Computed properties of Co3CuAl3 (R3m)

The starting structure is that of Al (Fm-3m), with 3/7 of the Al replaced by Co and 1/7 of the Al replaced by Cu in one ordered arrangement.

The geometry is from PBEsol (our DFT code, 420 eV cutoff) under symmetry constraints. Single-point runs followed with the hybrid HSE06 (our DFT code). Values from the machine-learned potential PET-OMat-S and r2SCAN (our DFT code) follow a separate relaxation.

Computing times, on virtual CPUs of a shared AMD EPYC server
Method | k-points | One run
PBEsol (our DFT code) | 16×16×16 | 3.8 min on 12 CPUs
r2SCAN (our DFT code) | 16×16×16 | 4.2 min on 8 CPUs
HSE06 (our DFT code) | 13×13×13 | 5.2 min on 16 CPUs
HSEsol (our DFT code) | 13×13×13 | 6.5 min on 16 CPUs
PET-OMat-S | n/a | under 1 s on 1 CPU
PBEsol+DMFT (w2dynamics) | 14×14×14 | not given
One run is the wall time to compute the 7-atom cell from scratch, at fixed geometry with those k-points, plus any analysis of its bands, orbitals and charges, which differs between methods. DMFT's k-points and times are for primitive cells, which can have fewer atoms, and one run covers its bands and all the iterations of its loop.

HSE06 tends to make a metal's bands too wide and its moments too large, so a GGA is often nearer to measurement. The density of states is a broadened average over interpolated bands, and can be 20% or more from the value at the Fermi level itself. The spins were started parallel, and another order may lie lower.

data_Co3CuAl3
_symmetry_space_group_name_H-M 'R3m'
_symmetry_Int_Tables_number 160
_cell_length_a 2.654
_cell_length_b 2.654
_cell_length_c 42.291
_cell_angle_alpha 90
_cell_angle_beta 90
_cell_angle_gamma 120
loop_
_atom_site_label
_atom_site_fract_x
_atom_site_fract_y
_atom_site_fract_z
Al1 0 0 0.0062
Al2 0 0 0.4292
Al3 0 0 0.2827
Co1 0 0 0.7174
Co2 0 0 0.1433
Co3 0 0 0.8534
Cu1 0 0 0.5677

Property | Method and value
Formation energy (eV/atom) | PET-OMat-S gives −0.072
Spin moment per atom (μB) | HSE06 gives 0.72, r2SCAN gives 0.61
Volume per atom (Å³) | PET-OMat-S gives 12.69
Bulk modulus (GPa) | PET-OMat-S gives 133
Density of states at E_F (states/eV per atom) | HSE06 gives 0.33, r2SCAN gives 0.56

LDA in the program VASP disagrees on the spin moment per atom, giving 0.33 μB. The force field EAM disagrees on the bulk modulus, giving 88 GPa. Dynamical mean-field theory (PBEsol+DMFT in w2dynamics; U = 7.3 eV and J = 0.88 eV on Co d) describes the paramagnet at 600 K. Such results depend on U and J. The paramagnet is a metal whose quasiparticles are damped, so its mass enhancement is rough. It has a mass enhancement of 2.3 and unscreened d moments of up to 1.0 μB.

At 0 K, PET-OMat-S finds no imaginary vibration at the zone centre.